Orthorhombic As2CoAlO6 from first principles

As2CoAlO6 was modelled from Bi2CoAlO6 (Pmm2; itself made from BiCoO3 by substitution) by replacing Bi by As.

We optimised the atoms and lattice with plane-wave rev-vdW-DF2 in VASP, keeping the symmetry. We then ran r2SCAN+rVV10 (VASP) on the result.

Computing times, on virtual CPUs of a shared server
Method | k-points | One run
rev-vdW-DF2 (VASP) | 8×4×7 | 93 s on 6 CPUs
r2SCAN+rVV10 (VASP) | 8×4×7 | 12 min on 4 CPUs
One run is the wall time to compute the 10-atom cell from scratch, at fixed geometry with those k-points, plus any analysis of its bands, orbitals and charges, which differs between methods.

A machine-learned potential finds that this structure, once disturbed, distorts and gains at least 191 meV per atom. The spins were started parallel, and another order may lie lower.

The crystal is orthorhombic (Pmm2). Its primitive cell in POSCAR format:
As2CoAlO6
1.0
3.5094 0 0
0 7.002 0
0 0 4.7015
O Al Co As
6 1 1 2
Direct
0 0 0.2759
0.5 0 0.795
0.5 0.7571 0.2579
0 0.5 0.2425
0.5 0.5 0.8038
0.5 0.2429 0.2579
0.5 0 0.4256
0.5 0.5 0.4401
0 0.7552 0.0222
0 0.2448 0.0222

Al has 5 O at 1.74 to 1.89 Å; Co has 5 O at 1.71 to 1.99 Å; As has 4 O at 2.07 to 2.09 Å.

Band gap (eV): rev-vdW-DF2 gives 0.36, r2SCAN+rVV10 gives 0.85
Formation energy (eV/atom): rev-vdW-DF2 gives −1.444
Spin moment per atom (μB): rev-vdW-DF2 gives 0.40, r2SCAN+rVV10 gives 0.40
Volume per atom (Å³): rev-vdW-DF2 gives 11.55
Harmonic-mean electron mass (m_e): rev-vdW-DF2 gives 0.331

In rev-vdW-DF2 the valence edge is mainly O p and Co d; the conduction edge is mainly As p. Local-orbital LDA in the program CP2K disagrees on the band gap, giving 0.03 eV. Local-orbital vdW-DF-cx in the program SIESTA has no result, as its relaxation didn't settle in 14 steps.